Relaxed structures: Au3Cu

Films of Au3Cu with (11-20) faces were cut to different thicknesses. Each has the bulk's composition, and bare surfaces. Indices refer to the conventional cell of the ordered crystal (R-3m). On the cubic axes of the simpler crystal in which Cu and Au aren't told apart, (11-20) is of the type {110}. The in-plane lattice was held at the bulk's, and all atoms relaxed.

The (11-20) surface of Au3Cu (R-3m), 4.3 Å film, relaxed in r2SCAN:
12
Lattice="9.2133 -0.0034 0 -0.8964 4.9014 0 0 0 15.8481" pbc="T T F"
Au 4.607 -0.002 6.509
Au 1.926 1.206 6.516
Au 6.391 3.693 6.516
Cu -0.448 2.451 6.716
Cu 0 0 7.924
Au 6.811 1.222 7.924
Au 4.158 2.449 7.924
Au 1.506 3.676 7.924
Cu -0.448 2.451 9.133
Au 4.607 -0.002 9.339
Au 1.926 1.206 9.332
Au 6.391 3.693 9.332

The (11-20) surface of Au3Cu (R-3m), 4.3 Å film, relaxed in PBEsol:
12
Lattice="9.1397 0 0 -0.8875 4.8526 0 0 0 15.8481" pbc="T T F"
Au 4.57 0 6.52
Au 1.93 1.195 6.534
Au 6.323 3.658 6.534
Cu -0.444 2.426 6.723
Cu 0 0 7.924
Au 6.742 1.216 7.924
Au 4.126 2.426 7.924
Au 1.51 3.637 7.924
Cu -0.444 2.426 9.126
Au 4.57 0 9.329
Au 1.93 1.195 9.314
Au 6.323 3.658 9.314

The (11-20) surface of Au3Cu (R-3m), 5.7 Å film, relaxed in r2SCAN:
16
Lattice="9.2133 -0.0034 0 -0.8964 4.9014 0 0 0 17.2721" pbc="T T F"
Au 4.607 -0.002 6.574
Au 1.885 1.211 6.604
Au 6.432 3.688 6.604
Cu -0.448 2.451 6.791
Au 4.158 2.449 7.745
Au 6.81 1.213 7.767
Au 1.507 3.685 7.767
Cu 0 0 7.937
Cu -0.448 2.451 9.335
Au 4.607 -0.002 9.527
Au 1.955 1.234 9.505
Au 6.362 3.664 9.505
Cu 0 0 10.481
Au 6.88 1.237 10.668
Au 4.158 2.449 10.698
Au 1.437 3.661 10.668

The (11-20) surface of Au3Cu (R-3m), 5.7 Å film, relaxed in PBEsol:
16
Lattice="9.1397 0 0 -0.8875 4.8526 0 0 0 17.2721" pbc="T T F"
Au 4.57 0 6.574
Au 1.897 1.2 6.614
Au 6.355 3.653 6.614
Cu -0.444 2.426 6.81
Au 6.742 1.205 7.797
Au 4.126 2.426 7.783
Au 1.51 3.647 7.797
Cu 0 0 7.931
Cu -0.444 2.426 9.341
Au 4.57 0 9.489
Au 1.954 1.221 9.475
Au 6.299 3.632 9.475
Cu 0 0 10.462
Au 6.799 1.227 10.659
Au 4.126 2.426 10.698
Au 1.453 3.626 10.659

The (11-20) surface of Au3Cu (R-3m), 7.1 Å film, relaxed in r2SCAN:
20
Lattice="9.2133 -0.0034 0 -0.8964 4.9014 0 0 0 18.6962" pbc="T T F"
Au 4.607 -0.002 6.514
Au 1.914 1.229 6.541
Au 6.403 3.669 6.541
Cu -0.448 2.451 6.797
Au 6.817 1.21 7.833
Au 1.5 3.688 7.833
Cu 0 0 7.869
Au 4.158 2.449 7.854
Au 4.607 -0.002 9.348
Au 1.864 1.204 9.348
Cu -0.448 2.451 9.348
Au 6.453 3.694 9.348
Cu 0 0 10.827
Au 4.158 2.449 10.843
Au 6.817 1.21 10.863
Au 1.5 3.688 10.863
Cu -0.448 2.451 11.899
Au 4.607 -0.002 12.183
Au 1.914 1.229 12.155
Au 6.403 3.669 12.155

The (11-20) surface of Au3Cu (R-3m), 7.1 Å film, relaxed in PBEsol:
20
Lattice="9.1397 0 0 -0.8875 4.8526 0 0 0 18.6962" pbc="T T F"
Au 4.57 0 6.53
Au 1.911 1.207 6.568
Au 6.341 3.645 6.568
Cu -0.444 2.426 6.821
Cu 0 0 7.925
Au 6.749 1.203 7.86
Au 4.126 2.426 7.859
Au 1.503 3.649 7.86
Au 4.57 0 9.348
Au 1.892 1.209 9.348
Cu -0.444 2.426 9.348
Au 6.36 3.643 9.348
Cu 0 0 10.771
Au 6.749 1.203 10.836
Au 4.126 2.426 10.837
Au 1.503 3.649 10.836
Cu -0.444 2.426 11.875
Au 1.911 1.207 12.128
Au 6.341 3.645 12.128
Au 4.57 0 12.166
